Relaxed structures: BaMg14Ga

In BaMg14Ga, one Mg atom in 28 (site 1 of 7) was replaced by Li, Ag or Cd. All runs used one cell of 32 atoms, in which the atoms and the lattice relaxed.

BaMg14Ga (Amm2), relaxed in r2SCAN (VASP):
{"group": "Amm2", "cell": {"a": 10.307, "b": 6.348, "c": 11.877}, "sites": [["Ba", "2b", 0.5, 0, 0.8057], ["Ga", "2b", 0.5, 0, 0.3627], ["Mg", "2a", 0, 0, 0.3312], ["Mg", "2a", 0, 0, 0.8329], ["Mg", "4c", 0.2288, 0, 0.6602], ["Mg", "4c", 0.2719, 0, 0.1819], ["Mg", "4d", 0, 0.2402, 0.082], ["Mg", "4e", 0.5, 0.2488, 0.0592], ["Mg", "8f", 0.2404, 0.2483, 0.4252]]}

Li substituting for Mg (site 1 of 7) in BaMg14Ga (Amm2), 1 in 28, relaxed in LDA (VASP):
32
Lattice="0 0 -6.2668 0 10.1532 0 11.62 0 0" pbc="T T T"
Mg 10.667 0 -4.76
Mg 0.898 2.436 -4.701
Mg 6.686 2.461 -4.71
Mg 5.105 5.077 -4.704
Mg 10.93 5.077 -4.693
Mg 0.898 7.717 -4.701
Mg 6.686 7.693 -4.71
Mg 4.858 0 -4.637
Mg 1.968 0 -3.133
Mg 7.751 0 -3.133
Mg 9.764 2.353 -3.133
Mg 3.695 2.781 -3.133
Ga 1.649 5.077 -3.133
Ba 8.047 5.077 -3.133
Mg 3.695 7.372 -3.133
Mg 9.764 7.801 -3.133
Mg 4.858 0 -1.63
Mg 0.898 2.436 -1.565
Mg 6.686 2.461 -1.557
Mg 5.105 5.077 -1.563
Mg 10.93 5.077 -1.573
Mg 0.898 7.717 -1.565
Mg 6.686 7.693 -1.557
Mg 10.667 0 -1.507
Li 1.897 0 0
Mg 7.764 0 0
Mg 3.897 2.307 0
Mg 9.498 2.796 0
Ba 2.241 5.077 0
Ga 7.444 5.077 0
Mg 9.498 7.358 0
Mg 3.897 7.846 0

Ag substituting for Mg (site 1 of 7) in BaMg14Ga (Amm2), 1 in 28, relaxed in LDA (VASP):
32
Lattice="0 0 -6.1982 0 10.0884 0 11.796 0 0" pbc="T T T"
Mg 10.813 0 -4.703
Mg 0.923 2.38 -4.65
Mg 6.758 2.457 -4.671
Mg 11.191 5.044 -4.658
Mg 6.758 7.631 -4.671
Mg 0.923 7.709 -4.65
Mg 5.118 0 -4.557
Mg 5.238 5.044 -4.607
Mg 2.147 0 -3.099
Mg 7.955 0 -3.099
Mg 9.991 2.364 -3.099
Mg 3.769 2.753 -3.099
Ga 1.715 5.044 -3.099
Ba 8.226 5.044 -3.099
Mg 3.769 7.335 -3.099
Mg 9.991 7.724 -3.099
Mg 5.118 0 -1.641
Mg 5.238 5.044 -1.591
Mg 10.813 0 -1.495
Mg 0.923 2.38 -1.548
Mg 6.758 2.457 -1.527
Mg 11.191 5.044 -1.54
Mg 6.758 7.631 -1.527
Mg 0.923 7.709 -1.548
Ag 1.427 0 0
Mg 7.93 0 0
Mg 3.621 1.899 0
Mg 9.594 2.827 0
Ba 2.437 5.044 0
Ga 7.501 5.044 0
Mg 9.594 7.262 0
Mg 3.621 8.189 0

Cd substituting for Mg (site 1 of 7) in BaMg14Ga (Amm2), 1 in 28, relaxed in LDA (VASP):
32
Lattice="0 0 -6.2574 0 10.1421 0 11.6456 0 0" pbc="T T T"
Mg 10.689 0 -4.755
Mg 0.921 2.422 -4.686
Mg 6.683 2.449 -4.71
Mg 5.116 5.071 -4.692
Mg 10.967 5.071 -4.689
Mg 0.921 7.72 -4.686
Mg 6.683 7.693 -4.71
Mg 4.872 0 -4.622
Mg 2.023 0 -3.129
Mg 7.784 0 -3.129
Mg 9.813 2.355 -3.129
Mg 3.714 2.782 -3.129
Ga 1.662 5.071 -3.129
Ba 8.058 5.071 -3.129
Mg 3.714 7.36 -3.129
Mg 9.813 7.788 -3.129
Mg 4.872 0 -1.635
Mg 0.921 2.422 -1.571
Mg 5.116 5.071 -1.565
Mg 10.967 5.071 -1.569
Mg 0.921 7.72 -1.571
Mg 10.689 0 -1.503
Mg 6.683 2.449 -1.548
Mg 6.683 7.693 -1.548
Cd 1.823 0 0
Mg 7.787 0 0
Mg 3.862 2.264 0
Mg 9.508 2.788 0
Ba 2.259 5.071 0
Ga 7.433 5.071 0
Mg 9.508 7.354 0
Mg 3.862 7.879 0

Cd substituting for Mg (site 1 of 7) in BaMg14Ga (Amm2), 1 in 28, relaxed in r2SCAN (VASP):
32
Lattice="0 0 -6.3336 0 10.3092 0 11.8551 0 0" pbc="T T T"
Mg 10.88 0 -4.809
Mg 6.791 2.48 -4.768
Mg 11.175 5.155 -4.755
Mg 6.791 7.83 -4.768
Mg 4.976 0 -4.678
Mg 0.914 2.457 -4.741
Mg 5.226 5.155 -4.739
Mg 0.914 7.852 -4.741
Mg 2.057 0 -3.167
Mg 7.926 0 -3.167
Mg 9.985 2.369 -3.167
Mg 3.789 2.809 -3.167
Ga 1.656 5.155 -3.167
Ba 8.232 5.155 -3.167
Mg 3.789 7.5 -3.167
Mg 9.985 7.94 -3.167
Mg 4.976 0 -1.656
Mg 0.914 2.457 -1.592
Mg 6.791 2.48 -1.566
Mg 5.226 5.155 -1.595
Mg 11.175 5.155 -1.579
Mg 6.791 7.83 -1.566
Mg 0.914 7.852 -1.592
Mg 10.88 0 -1.525
Cd 1.867 0 0
Mg 7.927 0 0
Mg 3.941 2.28 0
Mg 9.693 2.808 0
Ba 2.33 5.155 0
Ga 7.539 5.155 0
Mg 9.693 7.501 0
Mg 3.941 8.029 0
